Relaxed structures: Nb2MoVS8

One point defect at a time was put into Nb2MoVS8: S vacancy (next to 1 Mo and 2 Nb); Mo-on-Nb antisite (site 1 of 2). The perfect cell has 24 atoms. Its lattice was held, and the atoms relaxed.

A neutral S vacancy (next to 1 Mo and 2 Nb) in Nb2MoVS8 (Pmm2), 24-atom cell, spin-polarized, relaxed in r2SCAN+D3(BJ):
23
Lattice="-3.2666 0 5.6489 3.2666 0 5.6489 0 12.1402 0" pbc="T T T"
S 0.001 1.542 1.919
Nb -0.019 6.078 1.9
S 0.002 10.594 1.916
S -0.006 4.555 3.824
S -0.027 7.622 3.785
V 0.001 12.132 3.752
S -1.633 1.494 4.643
S 1.633 1.495 4.646
S 1.633 10.635 4.649
Mo -1.633 6.09 4.699
Mo 1.633 6.101 4.721
S -1.633 10.634 4.651
Nb -1.633 0 6.573
S 1.633 4.527 6.568
S -1.633 7.52 6.582
S 1.633 7.64 6.618
Nb 1.633 12.138 6.574
Nb 0.019 6.078 7.549
S -0.001 1.542 7.568
S -0.002 10.594 7.565
S 0.027 7.622 9.434
V -0.001 12.132 9.401
S 0.006 4.555 9.473

A neutral S vacancy (next to 1 Mo and 2 Nb) in Nb2MoVS8 (Pmm2), 24-atom cell, spin-polarized, relaxed in rVV10:
23
Lattice="-3.3068 0 5.7231 3.3068 0 5.7231 0 12.1998 0" pbc="T T T"
S 0.001 1.565 1.942
Nb -0.015 6.101 1.933
S 0.003 10.644 1.938
S -0.027 7.666 3.846
V 0 12.196 3.788
S -0.007 4.553 3.881
S -1.653 1.514 4.691
S 1.653 1.514 4.695
S -1.653 10.686 4.701
S 1.653 10.686 4.7
Mo -1.653 6.105 4.769
Mo 1.653 6.126 4.792
Nb -1.653 0.01 6.654
Nb 1.653 0.003 6.656
S 1.653 4.53 6.664
S -1.653 7.567 6.675
S 1.653 7.684 6.715
S -0.001 1.565 7.665
Nb 0.015 6.101 7.656
S -0.003 10.644 7.661
V 0 12.196 9.511
S 0.007 4.553 9.604
S 0.027 7.666 9.569

A neutral Mo-on-Nb antisite (site 1 of 2) in Nb2MoVS8 (Pmm2), 24-atom cell, spin-polarized, relaxed in r2SCAN+D3(BJ):
{"group": "Amm2", "cell": {"a": 12.14, "b": 6.533, "c": 11.298}, "sites": [["Mo", "2b", 0.5, 0, 0.1661], ["Mo", "4e", 0.5, 0.2489, 0.9171], ["Nb", "2b", 0.5, 0, 0.6667], ["Nb", "4d", 0, 0.2499, 0.083], ["S", "4c", 0.1271, 0, 0.6708], ["S", "4c", 0.1272, 0, 0.1709], ["S", "4c", 0.3739, 0, 0.8361], ["S", "4c", 0.376, 0, 0.3335], ["S", "8f", 0.1236, 0.2499, 0.4124], ["S", "8f", 0.3739, 0.246, 0.0821], ["V", "2a", 0, 0, 0.3333], ["V", "2a", 0, 0, 0.8334]]}

A neutral Mo-on-Nb antisite (site 1 of 2) in Nb2MoVS8 (Pmm2), 24-atom cell, spin-polarized, relaxed in rVV10:
{"group": "Amm2", "cell": {"a": 12.2, "b": 6.614, "c": 11.446}, "sites": [["Mo", "2b", 0.5, 0, 0.1663], ["Mo", "4e", 0.5, 0.2489, 0.9173], ["Nb", "2b", 0.5, 0, 0.6669], ["Nb", "4d", 0, 0.25, 0.0829], ["S", "4c", 0.1278, 0, 0.6711], ["S", "4c", 0.1278, 0, 0.1711], ["S", "4c", 0.3726, 0, 0.8361], ["S", "4c", 0.3746, 0, 0.3337], ["S", "8f", 0.1242, 0.2499, 0.4119], ["S", "8f", 0.3725, 0.2463, 0.0823], ["V", "2a", 0, 0, 0.3328], ["V", "2a", 0, 0, 0.8329]]}
